Relaxed structures: LaI3

In LaI3, a fraction x of the La atoms was replaced by As. Every composition used one cell of 8 atoms with 2 of these sites, and the atoms and the lattice relaxed.

LaI3 (R-3), relaxed in r2SCAN+rVV10 (VASP):
{"group": "R-3", "cell": {"a": 7.925, "c": 21.02}, "sites": [["I", "18f", 0.0014, 0.6585, 0.414], ["La", "6c", 0, 0, 0.1661]]}

LaI3 (R-3), relaxed in LDA (CP2K):
{"group": "R-3", "cell": {"a": 7.776, "c": 20.489}, "sites": [["I", "18f", 0.0017, 0.3439, 0.4119], ["La", "6c", 0, 0, 0.1659]]}

LaAsI6 (R3), relaxed in r2SCAN+rVV10 (VASP):
{"group": "R3", "cell": {"a": 7.561, "c": 20.404}, "sites": [["As", "3a", 0, 0, 0.8348], ["I", "9b", 0.0059, 0.6958, 0.9177], ["I", "9b", 0.0358, 0.35, 0.4168], ["La", "3a", 0, 0, 0.1616]]}

LaAsI6 (R3), relaxed in LDA (CP2K):
{"group": "R3", "cell": {"a": 7.451, "c": 19.778}, "sites": [["As", "3a", 0, 0, 0.8352], ["I", "9b", 0.0108, 0.6968, 0.9199], ["I", "9b", 0.0376, 0.3461, 0.4151], ["La", "3a", 0, 0, 0.1595]]}

AsI3 (R-3), relaxed in r2SCAN+rVV10 (VASP):
{"group": "R-3", "cell": {"a": 7.165, "c": 20.445}, "sites": [["As", "6c", 0, 0, 0.182], ["I", "18f", 0.006, 0.6809, 0.7497]]}
